Triclinic TaNb2Si2Ge4 from first principles

This crystal was derived from TaNb2Ge6 (C222) by replacing 33.3% of the Ge by Si in an ordered pattern.

We optimised the atoms and lattice with plane-wave r2SCAN. For comparison we relaxed it with PBEsol and the machine-learned potential PET-OMAD-S.

Computing times, on virtual CPUs of a shared AMD EPYC server
Method | k-points | One run
r2SCAN | 7×7×5 | 2.7 min on 1 CPU
PBEsol | 7×7×5 | 1.7 min on 1 CPU
PET-OMAD-S | n/a | 1.1 s on 1 CPU
One run is the wall time to compute the 9-atom cell from scratch, at fixed geometry with those k-points, plus any analysis of its bands, orbitals and charges, which differs between methods.

The density of states is a broadened average over interpolated bands, and can be 20% or more from the value at the Fermi level itself.

data_TaNb2Si2Ge4
_symmetry_space_group_name_H-M 'P1'
_symmetry_Int_Tables_number 1
_cell_length_a 4.909
_cell_length_b 4.916
_cell_length_c 6.701
_cell_angle_alpha 89.96
_cell_angle_beta 89.93
_cell_angle_gamma 60.05
loop_
_atom_site_label
_atom_site_fract_x
_atom_site_fract_y
_atom_site_fract_z
Si1 0.3203 0.3407 0.9989
Ge1 0.6766 0.657 0.0034
Ge2 0.1634 0.175 0.6666
Ge3 0.836 0.8262 0.6665
Si2 0.8378 0.341 0.3344
Ge4 0.1679 0.6562 0.3301
Nb1 0.499 0.0037 0.3289
Nb2 0.5019 0.4963 0.6678
Ta1 0.997 0.0039 0.0034

Property | r2SCAN | PBEsol | PET-OMAD-S
Formation energy (eV/atom) | −0.343 | −0.468 | −0.471
Volume per atom (Å³) | 15.57 | 15.34 | 15.35
Bulk modulus (GPa) | 167 | 171 | 157
Density of states within 0.4 eV of E_F (states/eV per atom) | 0.30 | 0.33 | n/a
Shear modulus (GPa) | 128 | 127 | 110
Debye temperature from elasticity (K) | 512 | 510 | 475

It has no band gap in r2SCAN, and the states at the Fermi level are mainly Nb d and Ta d.

At 0 K, PBEsol finds no imaginary vibration at the zone centre. Its r2SCAN energy of mixing from TaNb2Ge6 and TaNb2Si6 in the C222 structure is +18 meV/atom.